Relaxed structures: Na2ZnGeO4

In Na2ZnGeO4, one Zn atom in 4 was replaced by Cu, Ga or In. All runs used one cell of 32 atoms, in which the atoms and the lattice relaxed.

Cu substituting for Zn in Na2ZnGeO4 (C2/m), 1 in 4, spin-polarized, relaxed in PBE (VASP):
{"group": "P-1", "cell": {"a": 7.046, "b": 7.111, "c": 8.061, "alpha": 74.84, "beta": 67.29, "gamma": 69.41}, "sites": [["Cu", "1f", 0.5, 0, 0.5], ["Ge", "2i", 0.1278, 0.3794, 0.6254], ["Ge", "2i", 0.3761, 0.1314, 0.8737], ["Na", "2i", 0.0602, 0.9332, 0.8123], ["Na", "2i", 0.1923, 0.8203, 0.4364], ["Na", "2i", 0.3093, 0.6804, 0.0613], ["Na", "2i", 0.44, 0.5783, 0.6867], ["O", "2i", 0.0691, 0.2315, 0.8811], ["O", "2i", 0.0776, 0.6225, 0.7183], ["O", "2i", 0.1778, 0.5244, 0.3704], ["O", "2i", 0.1799, 0.1343, 0.5317], ["O", "2i", 0.3197, 0.9774, 0.1274], ["O", "2i", 0.3317, 0.3682, 0.9721], ["O", "2i", 0.422, 0.8931, 0.7736], ["O", "2i", 0.4258, 0.2859, 0.6272], ["Zn", "1c", 0, 0.5, 0], ["Zn", "2i", 0.2501, 0.249, 0.2506]]}

Ga substituting for Zn in Na2ZnGeO4 (C2/m), 1 in 4, relaxed in PBE (VASP):
{"group": "P-1", "cell": {"a": 7.125, "b": 7.154, "c": 8.108, "alpha": 66.6, "beta": 76.0, "gamma": 69.23}, "sites": [["Ga", "1d", 0.5, 0, 0], ["Ge", "2i", 0.1233, 0.3761, 0.8749], ["Ge", "2i", 0.3747, 0.1241, 0.6241], ["Na", "2i", 0.0623, 0.9417, 0.1871], ["Na", "2i", 0.1815, 0.8109, 0.5583], ["Na", "2i", 0.3196, 0.6841, 0.9365], ["Na", "2i", 0.4286, 0.5611, 0.3131], ["O", "2i", 0.0218, 0.6775, 0.8682], ["O", "2i", 0.1172, 0.5836, 0.2176], ["O", "2i", 0.1321, 0.1671, 0.5332], ["O", "2i", 0.2409, 0.0595, 0.8898], ["O", "2i", 0.2698, 0.4269, 0.622], ["O", "2i", 0.3757, 0.3155, 0.9725], ["O", "2i", 0.3838, 0.9252, 0.2677], ["O", "2i", 0.4817, 0.8184, 0.6276], ["Zn", "1g", 0, 0.5, 0.5], ["Zn", "2i", 0.2468, 0.2523, 0.253]]}

In substituting for Zn in Na2ZnGeO4 (C2/m), 1 in 4, relaxed in PBE (VASP):
{"group": "P-1", "cell": {"a": 7.175, "b": 7.194, "c": 8.196, "alpha": 66.73, "beta": 75.71, "gamma": 69.6}, "sites": [["Ge", "2i", 0.1192, 0.381, 0.872], ["Ge", "2i", 0.3732, 0.1275, 0.6189], ["In", "1d", 0.5, 0, 0], ["Na", "2i", 0.0625, 0.9388, 0.1912], ["Na", "2i", 0.1806, 0.8111, 0.5619], ["Na", "2i", 0.3157, 0.6858, 0.9359], ["Na", "2i", 0.4312, 0.5568, 0.316], ["O", "2i", 0.018, 0.6794, 0.8691], ["O", "2i", 0.1183, 0.5809, 0.219], ["O", "2i", 0.1327, 0.1701, 0.53], ["O", "2i", 0.2288, 0.0681, 0.8804], ["O", "2i", 0.2679, 0.4289, 0.6204], ["O", "2i", 0.3651, 0.3343, 0.968], ["O", "2i", 0.3818, 0.918, 0.285], ["O", "2i", 0.4813, 0.8203, 0.6301], ["Zn", "1g", 0, 0.5, 0.5], ["Zn", "2i", 0.2466, 0.2538, 0.2533]]}
